Cubic La2FeTiSe6 from first principles

This crystal was derived from La2FeAlO6 (Fm-3m; itself made from LaAlO3 by substitution) by replacing O by Se, then replacing Al by Ti.

We optimised the atoms and lattice with plane-wave PBEsol in VASP, keeping the symmetry. We then ran r2SCAN (VASP) on the result. For comparison we relaxed it with the machine-learned potential MACE-MPA-0.

Computing times, on virtual CPUs of a shared Intel Xeon server
Method | k-points | One run
PBEsol (VASP) | 6×6×6 | 3.8 min on 2 CPUs
r2SCAN (VASP) | 6×6×6 | 19 min on 1 CPU
MACE-MPA-0 | n/a | under 1 s on 1 CPU
One run is the wall time to compute the 10-atom cell from scratch, at fixed geometry with those k-points, plus any analysis of its bands, orbitals and charges, which differs between methods.

A machine-learned potential finds that this structure, once disturbed, distorts and gains at least 188 meV per atom. The density of states is a broadened average over interpolated bands, and can be 20% or more from the value at the Fermi level itself. The spins were started parallel, and another order may lie lower.

The crystal is cubic (Fm-3m). Its primitive cell in extended XYZ format, in Å:
10
Lattice="0 4.8144 4.8144 4.8144 0 4.8144 4.8144 4.8144 0" pbc="T T T"
Se 4.814 2.356 4.814
Se 4.814 4.814 2.356
Se 2.356 4.814 4.814
Se 4.814 7.273 4.814
Se 4.814 4.814 7.273
Se 7.273 4.814 4.814
Ti 4.814 4.814 4.814
Fe 0 0 0
La 2.407 2.407 2.407
La 7.222 7.222 7.222

At 0 K, MACE-MPA-0 finds it unstable, with imaginary vibration at the zone centre (down to 99i cm⁻¹).

Property | PBEsol | MACE-MPA-0 | r2SCAN
Formation energy (eV/atom) | −1.108 | −1.111 | n/a
Spin moment per atom (μB) | 0.21 | n/a | 0.36
Volume per atom (Å³) | 22.32 | 22.97 | n/a
Density of states at E_F (states/eV per atom) | 0.60 | n/a | 0.46

It has no band gap in PBEsol. With 8×8×8 k-points in place of 6×6×6, PBEsol gives a spin moment per atom of 0.17 μB.